Crystal record: LuSc5Se4O4 (P-1)

LuSc5Se4O4 was built from Sc3Se2S2 (C2/m) by replacing 16.7% of the Sc by Lu in an ordered pattern, then replacing S by O.

VASP relaxed the cell in r2SCAN, with PBE PAW potentials (O, Sc_sv, Se, Lu), a 520 eV cutoff, Gaussian smearing of 0.1 eV. A copy was also relaxed with PBEsol (VASP) and the machine-learned potential MACE-MPA-0.

Computing times, on virtual CPUs of a shared Intel Xeon server
Method | k-points | One run
r2SCAN (VASP) | 6×6×5 | 4 min on 16 CPUs
PBEsol (VASP) | 6×6×5 | 2.6 min on 12 CPUs
MACE-MPA-0 | n/a | under 1 s on 1 CPU
One run is the wall time to compute the 14-atom cell from scratch, at fixed geometry with those k-points, plus any analysis of its bands, orbitals and charges, which differs between methods.

The density of states is a broadened average over interpolated bands, and can be 20% or more from the value at the Fermi level itself.

The crystal is triclinic (P-1). Its primitive cell in POSCAR format:
LuSc5Se4O4
1.0
5.5186 1.6859 0.0536
-0.003 6.7532 0.0019
-0.9168 3.3784 6.424
O Lu Sc Se
4 1 5 4
Direct
0.7251 0.7851 0.0677
0.7244 0.2837 0.0694
0.2749 0.2149 0.9323
0.2756 0.7163 0.9306
0 0 0
0 0.5 0
0.464 0.4932 0.7829
0.473 0.9916 0.7776
0.536 0.5068 0.2171
0.527 0.0084 0.2224
0.2416 0.7471 0.3822
0.2345 0.2554 0.3747
0.7584 0.2529 0.6178
0.7655 0.7446 0.6253

Method | Formation energy (eV/atom) | Volume per atom (Å³) | Bulk modulus (GPa) | Density of states within 0.4 eV of E_F (states/eV per atom)
r2SCAN | −2.592 | 17.12 | n/a | 0.28
PBEsol | −2.411 | 16.58 | n/a | 0.27
MACE-MPA-0 | −2.404 | 17.06 | 63 | n/a

It has no band gap in r2SCAN, and the states at the Fermi level are mainly Sc d.

At 0 K, MACE-MPA-0 finds no imaginary vibration in a supercell of 56 atoms.